Relaxed structures: PtSi2

Films of PtSi2 were cut with (001), (010), (100) or (110) faces. Each has the bulk's composition, and bare surfaces. The in-plane lattice was held at the bulk's, and all atoms relaxed.

PtSi2 (Pnnm), relaxed in r2SCAN+SOC:
{"group": "Pnnm", "cell": {"a": 5.613, "b": 6.041, "c": 2.823}, "sites": [["Pt", "2a", 0, 0, 0], ["Si", "4g", 0.1632, 0.3772, 0]]}

The (001) surface of PtSi2 (Pnnm), 12.5 Å film, relaxed in r2SCAN:
27
Lattice="5.6203 0 0 0 6.0424 0 0 0 24.1468" pbc="T T F"
Pt 0 0 6.424
Si 0.878 2.198 6.629
Si 4.743 3.845 6.629
Si 3.756 0.752 7.721
Pt 2.81 3.021 7.723
Si 1.864 5.29 7.721
Pt 0 0 9.29
Si 0.913 2.283 9.271
Si 4.707 3.759 9.271
Si 3.726 0.749 10.624
Pt 2.81 3.021 10.641
Si 1.894 5.294 10.624
Pt 0 0 12.073
Si 0.933 2.282 12.073
Si 4.687 3.761 12.073
Si 3.726 0.749 13.523
Pt 2.81 3.021 13.505
Si 1.894 5.294 13.523
Pt 0 0 14.857
Si 0.913 2.283 14.876
Si 4.707 3.759 14.876
Si 3.756 0.752 16.426
Pt 2.81 3.021 16.423
Si 1.864 5.29 16.426
Si 0.878 2.198 17.517
Si 4.743 3.845 17.517
Pt 0 0 17.723

The (001) surface of PtSi2 (Pnnm), 12.5 Å film, relaxed in PBEsol:
27
Lattice="5.6304 0 0 0 6.0139 0 0 0 24.1468" pbc="T T F"
Pt 0 0 6.519
Si 0.885 2.179 6.704
Si 4.745 3.835 6.704
Si 3.751 0.757 7.769
Pt 2.815 3.007 7.808
Si 1.879 5.257 7.769
Pt 0 0 9.326
Si 0.912 2.267 9.318
Si 4.718 3.747 9.318
Si 3.727 0.751 10.639
Si 1.903 5.263 10.639
Pt 2.815 3.007 10.669
Pt 0 0 12.073
Si 0.926 2.265 12.073
Si 4.704 3.749 12.073
Si 3.727 0.751 13.508
Pt 2.815 3.007 13.478
Si 1.903 5.263 13.508
Pt 0 0 14.82
Si 0.912 2.267 14.829
Si 4.718 3.747 14.829
Pt 2.815 3.007 16.339
Si 3.751 0.757 16.378
Si 1.879 5.257 16.378
Si 0.885 2.179 17.443
Si 4.745 3.835 17.443
Pt 0 0 17.628

The (001) surface of PtSi2 (Pnnm), 12.5 Å film, relaxed in r2SCAN+SOC:
27
Lattice="5.6144 0 0 0 6.0421 0 0 0 24.1468" pbc="T T F"
Pt 0 0 6.438
Si 0.877 2.195 6.63
Si 4.737 3.847 6.63
Si 3.75 0.754 7.722
Pt 2.807 3.021 7.733
Si 1.864 5.288 7.722
Pt 0 0 9.294
Si 0.911 2.28 9.273
Si 4.703 3.762 9.273
Si 3.721 0.75 10.626
Pt 2.807 3.021 10.645
Si 1.893 5.292 10.626
Pt 0 0 12.073
Si 0.931 2.28 12.073
Si 4.683 3.762 12.073
Si 3.721 0.75 13.521
Pt 2.807 3.021 13.502
Si 1.893 5.292 13.521
Pt 0 0 14.853
Si 0.911 2.28 14.874
Si 4.703 3.762 14.874
Si 3.75 0.754 16.424
Pt 2.807 3.021 16.414
Si 1.864 5.288 16.424
Si 0.877 2.195 17.517
Si 4.737 3.847 17.517
Pt 0 0 17.709

The (010) surface of PtSi2 (Pnnm), 12.0 Å film, relaxed in r2SCAN:
12
Lattice="2.8233 0 0 0 5.6203 0 0 0 23.5102" pbc="T T F"
Si 0 4.614 6.618
Pt 1.412 2.817 7.368
Si 0 0.901 7.938
Si 1.412 3.774 9.539
Pt 0 0.026 10.257
Si 1.412 1.918 10.974
Si 0 4.728 12.536
Pt 1.412 2.836 13.254
Si 0 0.964 13.971
Si 1.412 3.711 15.572
Pt 0 0.007 16.142
Si 1.412 1.804 16.893

The (010) surface of PtSi2 (Pnnm), 12.0 Å film, relaxed in PBEsol:
12
Lattice="2.7918 0 0 0 5.6304 0 0 0 23.5102" pbc="T T F"
Si 0 4.623 6.646
Pt 1.396 2.807 7.377
Si 0 0.896 7.968
Si 1.396 3.782 9.535
Pt 0 0.033 10.269
Si 1.396 1.936 10.977
Si 0 4.751 12.533
Pt 1.396 2.848 13.241
Si 0 0.967 13.975
Si 1.396 3.711 15.543
Pt 0 5.623 16.134
Si 1.396 1.808 16.864

The (010) surface of PtSi2 (Pnnm), 12.0 Å film, relaxed in r2SCAN+SOC:
12
Lattice="2.8226 0 0 0 5.6144 0 0 0 23.5102" pbc="T T F"
Si 0 4.609 6.613
Pt 1.411 2.816 7.37
Si 0 0.902 7.943
Si 1.411 3.769 9.54
Pt 0 0.025 10.256
Si 1.411 1.915 10.977
Si 0 4.722 12.533
Pt 1.411 2.832 13.254
Si 0 0.962 13.97
Si 1.411 3.709 15.567
Pt 0 0.009 16.14
Si 1.411 1.802 16.897

The (100) surface of PtSi2 (Pnnm), 11.3 Å film, relaxed in r2SCAN:
12
Lattice="6.0424 0 0 0 2.8233 0 0 0 23.2807" pbc="T T F"
Si 2.201 0 6.543
Pt 0.039 0 7.604
Si 3.776 0 8.311
Si 0.765 1.412 9.336
Pt 3.03 1.412 10.257
Si 5.296 1.412 11.151
Si 2.275 0 12.13
Pt 0.009 0 13.024
Si 3.786 0 13.945
Si 0.754 1.412 14.969
Pt 3.06 1.412 15.676
Si 5.222 1.412 16.738

The (100) surface of PtSi2 (Pnnm), 11.3 Å film, relaxed in PBEsol:
12
Lattice="6.0139 0 0 0 2.7918 0 0 0 23.2807" pbc="T T F"
Si 2.178 0 6.538
Pt 0.024 0 7.58
Si 3.755 0 8.305
Si 0.775 1.396 9.325
Pt 3.025 1.396 10.255
Si 5.278 1.396 11.142
Si 2.271 0 12.139
Pt 0.018 0 13.025
Si 3.782 0 13.955
Si 0.748 1.396 14.975
Pt 3.031 1.396 15.701
Si 5.185 1.396 16.743

The (100) surface of PtSi2 (Pnnm), 11.3 Å film, relaxed in r2SCAN+SOC:
12
Lattice="6.0421 0 0 0 2.8226 0 0 0 23.2807" pbc="T T F"
Si 2.193 0 6.555
Pt 0.037 0 7.607
Si 3.778 0 8.315
Si 0.768 1.411 9.339
Pt 3.033 1.411 10.257
Si 5.297 1.411 11.153
Si 2.276 0 12.127
Pt 0.012 0 13.024
Si 3.789 0 13.941
Si 0.757 1.411 14.966
Pt 3.058 1.411 15.674
Si 5.214 1.411 16.725

The (110) surface of PtSi2 (Pnnm), 12.3 Å film, relaxed in r2SCAN:
18
Lattice="2.8233 0 0 0 8.2522 0 0 0 25.0167" pbc="T T F"
Si 0 1.983 7.178
Si 1.412 6.178 7.715
Pt 1.412 0.217 8.42
Pt 0 4.285 8.427
Si 1.412 2.503 9.362
Si 0 7.737 10.287
Si 0 5.417 10.609
Si 1.412 2.377 11.69
Pt 0 0.542 12.508
Pt 1.412 4.668 12.508
Si 1.412 6.959 13.327
Si 0 3.919 14.408
Si 0 1.6 14.729
Si 1.412 6.833 15.655
Pt 1.412 0.867 16.597
Pt 0 5.051 16.59
Si 1.412 3.158 17.301
Si 0 7.353 17.839

The (110) surface of PtSi2 (Pnnm), 12.3 Å film, relaxed in PBEsol:
18
Lattice="2.7918 0 0 0 8.2382 0 0 0 25.0167" pbc="T T F"
Si 0 2.013 7.141
Si 1.396 6.192 7.763
Pt 1.396 0.249 8.421
Pt 0 4.277 8.418
Si 1.396 2.504 9.384
Si 0 7.742 10.294
Si 0 5.418 10.594
Si 1.396 2.386 11.706
Pt 0 0.541 12.508
Pt 1.396 4.66 12.508
Si 1.396 6.935 13.311
Si 0 3.902 14.422
Si 0 1.578 14.722
Si 1.396 6.816 15.633
Pt 1.396 0.833 16.596
Pt 0 5.043 16.599
Si 1.396 3.129 17.254
Si 0 7.308 17.876

The (110) surface of PtSi2 (Pnnm), 12.3 Å film, relaxed in r2SCAN+SOC:
18
Lattice="2.8226 0 0 0 8.2478 0 0 0 25.0167" pbc="T T F"
Si 0 1.979 7.176
Si 1.411 6.173 7.719
Pt 1.411 0.218 8.422
Pt 0 4.28 8.429
Si 1.411 2.501 9.366
Si 0 7.734 10.289
Si 0 5.412 10.61
Si 1.411 2.376 11.693
Pt 0 0.542 12.508
Pt 1.411 4.666 12.508
Si 1.411 6.955 13.323
Si 0 3.919 14.407
Si 0 1.598 14.728
Si 1.411 6.83 15.651
Pt 1.411 0.866 16.595
Pt 0 5.052 16.588
Si 1.411 3.158 17.298
Si 0 7.352 17.84
